Computed properties of Ni3Al3Ga (R-3m)

This crystal was modelled from Ni3Zn3Ga (R-3m) by replacing Zn by Al.

Method
VASP relaxed the cell in r2SCAN, with PBE PAW potentials (Al, Ni, Ga_d), a 450 eV cutoff, Gaussian smearing of 0.1 eV. A copy was also relaxed with the machine-learned potential MACE-MPA-0.

Computing times, on virtual CPUs of a shared Intel Xeon server
Method | k-points | One run
r2SCAN (VASP) | 9×9×9 | not given
r2SCAN (GPAW) | 9×9×9 | 2.6 min on 8 CPUs
SCAN (VASP) | 9×9×9 | not given
MACE-MPA-0 | n/a | under 1 s on 1 CPU
PBEsol+DMFT (w2dynamics) | 10×10×10 | not given
One run is the wall time to compute the 7-atom cell from scratch, at fixed geometry with those k-points, plus any analysis of its bands, orbitals and charges, which differs between methods. DMFT's k-points and times are for primitive cells, which can have fewer atoms, and one run covers its bands and all the iterations of its loop.

The properties listed below are for a state with no moment on Ni. The density of states is a broadened average over interpolated bands, and can be 20% or more from the value at the Fermi level itself.

Structure
data_Ni3Al3Ga
_symmetry_space_group_name_H-M 'R-3m'
_symmetry_Int_Tables_number 166
_cell_length_a 8.03
_cell_length_b 8.03
_cell_length_c 4.931
_cell_angle_alpha 90
_cell_angle_beta 90
_cell_angle_gamma 120
loop_
_atom_site_label
_atom_site_fract_x
_atom_site_fract_y
_atom_site_fract_z
Ni1 0 0.5 0.5
Al1 0 0.5 0
Ga1 0 0 0

Properties
Property | Method and value
Formation energy (eV/atom) | r2SCAN gives −0.515, MACE-MPA-0 gives −0.480
Volume per atom (Å³) | r2SCAN gives 13.11, MACE-MPA-0 gives 13.50
Bulk modulus (GPa) | MACE-MPA-0 gives 140
Density of states within 0.4 eV of E_F (states/eV per atom) | r2SCAN gives 0.42

It has no band gap in r2SCAN, and the states at the Fermi level are mainly Ni d. Dynamical mean-field theory (PBEsol+DMFT in w2dynamics; U = 8.5 eV and J = 0.93 eV on Ni d) describes the paramagnet at 600 K. Such results depend on U and J. The paramagnet is a Fermi liquid. It has a mass enhancement of 1.1 and no large unscreened d moment.

Stability
At 0 K, MACE-MPA-0 finds no imaginary vibration in a supercell of 56 atoms.